Relaxed structures: Hg3ZnSe4

Biaxial strain was applied to Hg3ZnSe4 in the (100) plane. Positive strain is tensile. Indices refer to the conventional cell of the ordered crystal (Amm2). On the cubic axes of the simpler crystal in which Zn and Hg aren't told apart, (100) is of the type {110}. The atoms and the rest of the lattice relaxed, so that the only stress is the imposed one.

Hg3ZnSe4 (Amm2), relaxed in r2SCAN (VASP):
{"group": "Amm2", "cell": {"a": 4.266, "b": 8.573, "c": 12.164}, "sites": [["Hg", "2b", 0.5, 0, 0.9973], ["Hg", "4d", 0, 0.2452, 0.7497], ["Se", "2a", 0, 0, 0.1258], ["Se", "2a", 0, 0, 0.612], ["Se", "4e", 0.5, 0.236, 0.3825], ["Zn", "2b", 0.5, 0, 0.5006]]}

Hg3ZnSe4 (Amm2), relaxed in SOGGA (VASP):
{"group": "Amm2", "cell": {"a": 4.225, "b": 8.477, "c": 12.015}, "sites": [["Hg", "2b", 0.5, 0, 0.9971], ["Hg", "4d", 0, 0.2457, 0.7498], ["Se", "2a", 0, 0, 0.1254], ["Se", "2a", 0, 0, 0.6127], ["Se", "4e", 0.5, 0.2363, 0.382], ["Zn", "2b", 0.5, 0, 0.5012]]}

Hg3ZnSe4 (Amm2), +0.5% biaxial strain in the (100) plane, relaxed in r2SCAN (VASP):
{"group": "Amm2", "cell": {"a": 4.245, "b": 8.616, "c": 12.225}, "sites": [["Hg", "2b", 0.5, 0, 0.9965], ["Hg", "4d", 0, 0.2456, 0.7491], ["Se", "2a", 0, 0, 0.1262], ["Se", "2a", 0, 0, 0.6127], ["Se", "4e", 0.5, 0.236, 0.383], ["Zn", "2b", 0.5, 0, 0.5003]]}

Hg3ZnSe4 (Amm2), +0.5% biaxial strain in the (100) plane, relaxed in PBEsol (Quantum ESPRESSO):
{"group": "Amm2", "cell": {"a": 4.217, "b": 8.546, "c": 12.114}, "sites": [["Hg", "2b", 0.5, 0, 0.9963], ["Hg", "4d", 0, 0.2461, 0.7492], ["Se", "2a", 0, 0, 0.1258], ["Se", "2a", 0, 0, 0.6135], ["Se", "4e", 0.5, 0.2364, 0.3826], ["Zn", "2b", 0.5, 0, 0.5009]]}

Hg3ZnSe4 (Amm2), +0.5% biaxial strain in the (100) plane, relaxed in SOGGA (VASP):
{"group": "Amm2", "cell": {"a": 4.204, "b": 8.519, "c": 12.075}, "sites": [["Hg", "2b", 0.5, 0, 0.9961], ["Hg", "4d", 0, 0.2462, 0.7492], ["Se", "2a", 0, 0, 0.1257], ["Se", "2a", 0, 0, 0.6135], ["Se", "4e", 0.5, 0.2363, 0.3826], ["Zn", "2b", 0.5, 0, 0.5012]]}

Hg3ZnSe4 (Amm2), +1% biaxial strain in the (100) plane, relaxed in r2SCAN (VASP):
{"group": "Amm2", "cell": {"a": 4.225, "b": 8.658, "c": 12.286}, "sites": [["Hg", "2b", 0.5, 0, 0.9959], ["Hg", "4d", 0, 0.2459, 0.7485], ["Se", "2a", 0, 0, 0.1267], ["Se", "2a", 0, 0, 0.6133], ["Se", "4e", 0.5, 0.2361, 0.3835], ["Zn", "2b", 0.5, 0, 0.5]]}

Hg3ZnSe4 (Amm2), +1% biaxial strain in the (100) plane, relaxed in PBEsol (Quantum ESPRESSO):
{"group": "Amm2", "cell": {"a": 4.196, "b": 8.588, "c": 12.174}, "sites": [["Hg", "2b", 0.5, 0, 0.9955], ["Hg", "4d", 0, 0.2466, 0.7486], ["Se", "2a", 0, 0, 0.1261], ["Se", "2a", 0, 0, 0.6142], ["Se", "4e", 0.5, 0.2363, 0.3831], ["Zn", "2b", 0.5, 0, 0.5008]]}

Hg3ZnSe4 (Amm2), +1% biaxial strain in the (100) plane, relaxed in SOGGA (VASP):
{"group": "Amm2", "cell": {"a": 4.182, "b": 8.561, "c": 12.135}, "sites": [["Hg", "2b", 0.5, 0, 0.9953], ["Hg", "4d", 0, 0.2466, 0.7486], ["Se", "2a", 0, 0, 0.126], ["Se", "2a", 0, 0, 0.6143], ["Se", "4e", 0.5, 0.2362, 0.3831], ["Zn", "2b", 0.5, 0, 0.501]]}

Hg3ZnSe4 (Amm2), +1.5% biaxial strain in the (100) plane, relaxed in r2SCAN (VASP):
{"group": "Amm2", "cell": {"a": 4.205, "b": 8.701, "c": 12.347}, "sites": [["Hg", "2b", 0.5, 0, 0.9952], ["Hg", "4d", 0, 0.2462, 0.748], ["Se", "2a", 0, 0, 0.1271], ["Se", "2a", 0, 0, 0.6139], ["Se", "4e", 0.5, 0.2362, 0.384], ["Zn", "2b", 0.5, 0, 0.4998]]}

Hg3ZnSe4 (Amm2), +1.5% biaxial strain in the (100) plane, relaxed in PBEsol (Quantum ESPRESSO):
{"group": "Amm2", "cell": {"a": 4.176, "b": 8.631, "c": 12.234}, "sites": [["Hg", "2b", 0.5, 0, 0.9947], ["Hg", "4d", 0, 0.247, 0.748], ["Se", "2a", 0, 0, 0.1264], ["Se", "2a", 0, 0, 0.6149], ["Se", "4e", 0.5, 0.2363, 0.3836], ["Zn", "2b", 0.5, 0, 0.5007]]}

Hg3ZnSe4 (Amm2), +1.5% biaxial strain in the (100) plane, relaxed in SOGGA (VASP):
{"group": "Amm2", "cell": {"a": 4.162, "b": 8.603, "c": 12.195}, "sites": [["Hg", "2b", 0.5, 0, 0.9946], ["Hg", "4d", 0, 0.2469, 0.748], ["Se", "2a", 0, 0, 0.1265], ["Se", "2a", 0, 0, 0.615], ["Se", "4e", 0.5, 0.2363, 0.3836], ["Zn", "2b", 0.5, 0, 0.5008]]}

Hg3ZnSe4 (Amm2), +1.5% biaxial strain in the (100) plane, other dimensions held, relaxed in r2SCAN (VASP):
{"group": "Amm2", "cell": {"a": 4.266, "b": 8.701, "c": 12.347}, "sites": [["Hg", "2b", 0.5, 0, 0.997], ["Hg", "4d", 0, 0.2459, 0.7489], ["Se", "2a", 0, 0, 0.1266], ["Se", "2a", 0, 0, 0.6129], ["Se", "4e", 0.5, 0.2367, 0.3832], ["Zn", "2b", 0.5, 0, 0.4994]]}

Hg3ZnSe4 (Amm2), +1.5% biaxial strain in the (100) plane, other dimensions held, relaxed in PBEsol (Quantum ESPRESSO):
{"group": "Amm2", "cell": {"a": 4.238, "b": 8.631, "c": 12.234}, "sites": [["Hg", "2b", 0.5, 0, 0.9963], ["Hg", "4d", 0, 0.2468, 0.7489], ["Se", "2a", 0, 0, 0.1258], ["Se", "2a", 0, 0, 0.614], ["Se", "4e", 0.5, 0.2368, 0.3827], ["Zn", "2b", 0.5, 0, 0.5006]]}

Hg3ZnSe4 (Amm2), +1.5% biaxial strain in the (100) plane, other dimensions held, relaxed in SOGGA (VASP):
{"group": "Amm2", "cell": {"a": 4.225, "b": 8.603, "c": 12.195}, "sites": [["Hg", "2b", 0.5, 0, 0.9964], ["Hg", "4d", 0, 0.2467, 0.7489], ["Se", "2a", 0, 0, 0.1259], ["Se", "2a", 0, 0, 0.6139], ["Se", "4e", 0.5, 0.2369, 0.3827], ["Zn", "2b", 0.5, 0, 0.5006]]}
